Relaxed structures: Ti7Co6

Films of Ti7Co6 with (10-11) faces were cut to different thicknesses. Each has the bulk's composition, and bare surfaces. The in-plane lattice was held at the bulk's, and all atoms relaxed.

The (10-11) surface of Ti7Co6 (R-3m), 4.2 Å film, spin-polarized, relaxed in r2SCAN (doubtful):
13
Lattice="8.673 -0.0182 0 -1.3797 4.7116 0 0 0 16.722" pbc="T T F"
Co 5.664 1.658 6.572
Ti 4.162 3.777 6.722
Ti 6.81 4.552 7.034
Ti 3.435 1.006 7.561
Co 1.048 1.58 8.027
Co 0.355 3.947 8.027
Ti 7.299 2.137 8.361
Co 5.57 0.346 8.696
Co 4.876 2.713 8.696
Ti 2.489 3.287 9.161
Ti 6.408 4.434 9.688
Ti 1.762 0.516 10
Co 0.261 2.634 10.15

The (10-11) surface of Ti7Co6 (R-3m), 4.2 Å film, spin-polarized, relaxed in PBEsol:
13
Lattice="8.6556 0 0 -1.3671 4.6687 0 0 0 16.722" pbc="T T F"
Co 5.769 1.689 6.626
Ti 4.17 3.755 6.699
Ti 6.819 4.531 7.064
Ti 3.408 0.998 7.634
Co 1.042 1.55 8.116
Co 0.347 3.925 8.116
Ti 7.289 2.134 8.361
Co 5.575 0.343 8.606
Co 4.879 2.718 8.606
Ti 2.513 3.27 9.088
Ti 6.391 4.406 9.658
Ti 1.752 0.513 10.023
Co 0.152 2.579 10.096

The (10-11) surface of Ti7Co6 (R-3m), 8.3 Å film, relaxed in r2SCAN:
26
Lattice="8.673 -0.0182 0 -1.3797 4.7116 0 0 0 20.8745" pbc="T T F"
Co 5.466 1.6 6.643
Ti 4.179 3.781 6.794
Ti 7 4.608 6.979
Ti 3.412 0.999 7.639
Co 0.982 1.566 8.046
Co 0.292 3.923 8.046
Ti 7.279 2.131 8.198
Co 5.726 0.379 8.746
Co 5.026 2.769 8.746
Ti 2.483 3.285 9.069
Ti 6.597 4.489 9.768
Co 0.174 2.609 10.067
Ti 1.732 0.507 10.226
Ti 4.198 1.229 10.649
Co 4.376 3.839 10.807
Ti 6.626 1.94 11.106
Ti 2.067 3.163 11.806
Co 0.204 1.357 12.128
Co -0.476 3.679 12.128
Ti 5.944 4.298 12.677
Co 4.948 0.17 12.828
Co 4.258 2.525 12.828
Ti 2.517 0.737 13.235
Ti 6.223 1.822 13.895
Ti 0.371 2.666 14.081
Co 0.464 0.136 14.232

The (10-11) surface of Ti7Co6 (R-3m), 8.3 Å film, relaxed in PBEsol:
26
Lattice="8.6556 0 0 -1.3671 4.6687 0 0 0 20.8745" pbc="T T F"
Co 5.433 1.591 6.69
Ti 4.104 3.736 6.819
Ti 6.902 4.556 7.008
Ti 3.382 0.99 7.702
Co 0.951 1.544 8.049
Co 0.266 3.882 8.049
Ti 7.26 2.126 8.227
Co 5.725 0.384 8.764
Co 5.028 2.764 8.764
Ti 2.478 3.26 9.08
Ti 6.632 4.477 9.782
Co 0.173 2.585 10.067
Ti 1.76 0.515 10.239
Ti 4.162 1.219 10.636
Co 4.382 3.818 10.808
Ti 6.578 1.926 11.092
Ti 2.076 3.142 11.795
Co 0.197 1.35 12.111
Co -0.474 3.638 12.111
Ti 5.95 4.277 12.648
Co 4.97 0.19 12.826
Co 4.288 2.521 12.826
Ti 2.54 0.744 13.172
Ti 6.308 1.847 13.866
Ti 0.451 2.666 14.055
Co 0.488 0.143 14.185

The (10-11) surface of Ti7Co6 (R-3m), 12.5 Å film, relaxed in r2SCAN:
39
Lattice="8.673 -0.0182 0 -1.3797 4.7116 0 0 0 25.0269" pbc="T T F"
Co 5.45 1.596 6.621
Ti 4.16 3.776 6.801
Ti 7.014 4.612 6.925
Ti 3.427 1.003 7.692
Co 0.986 1.571 8.019
Co 0.299 3.92 8.019
Ti 7.278 2.131 8.122
Co 5.728 0.386 8.741
Co 5.032 2.765 8.741
Ti 2.483 3.285 9.095
Ti 6.63 4.499 9.676
Co 0.17 2.607 10.035
Ti 1.732 0.507 10.261
Ti 4.194 1.228 10.699
Co 4.357 3.834 10.787
Ti 6.666 1.952 11.015
Ti 2.022 3.15 11.824
Co 0.206 1.359 12.121
Co -0.473 3.679 12.121
Ti 5.924 4.293 12.513
Co 5.028 0.213 12.906
Co 4.349 2.533 12.906
Ti 2.533 0.742 13.203
Ti 6.562 1.921 14.012
Co 0.198 0.058 14.24
Ti 0.362 2.664 14.328
Ti 2.823 3.385 14.766
Co 4.386 1.284 14.992
Ti 5.219 4.086 15.351
Ti 2.072 0.607 15.932
Co 8.197 1.109 16.286
Co 7.5 3.487 16.286
Ti 5.95 1.742 16.905
Co 3.569 2.32 17.008
Co 2.877 4.683 17.008
Ti 1.129 2.888 17.335
Ti 4.834 3.973 18.102
Ti 0.396 0.116 18.226
Co 7.778 2.278 18.406

The (10-11) surface of Ti7Co6 (R-3m), 12.5 Å film, relaxed in PBEsol:
39
Lattice="8.6556 0 0 -1.3671 4.6687 0 0 0 25.0269" pbc="T T F"
Co 5.42 1.587 6.683
Ti 4.096 3.734 6.841
Ti 6.918 4.56 6.977
Ti 3.392 0.993 7.754
Co 0.96 1.549 8.048
Co 0.277 3.882 8.048
Ti 7.258 2.125 8.17
Co 5.719 0.391 8.774
Co 5.027 2.756 8.774
Ti 2.476 3.259 9.128
Ti 6.647 4.481 9.716
Co 0.161 2.582 10.058
Ti 1.746 0.511 10.28
Ti 4.169 1.221 10.695
Co 4.345 3.807 10.802
Ti 6.617 1.938 11.031
Ti 2.013 3.124 11.839
Co 0.204 1.347 12.124
Co -0.469 3.645 12.124
Ti 5.921 4.268 12.513
Co 5.024 0.223 12.903
Co 4.351 2.522 12.903
Ti 2.542 0.744 13.188
Ti 6.593 1.93 13.996
Co 0.209 0.061 14.225
Ti 0.386 2.647 14.332
Ti 2.808 3.357 14.747
Co 4.393 1.286 14.969
Ti 5.196 4.056 15.311
Ti 2.079 0.609 15.899
Co 8.183 1.112 16.253
Co 7.491 3.478 16.253
Ti 5.952 1.743 16.857
Co 3.594 2.319 16.979
Co 2.91 4.654 16.979
Ti 1.163 2.875 17.273
Ti 4.925 3.977 18.05
Ti 0.459 0.134 18.186
Co 7.79 2.281 18.344
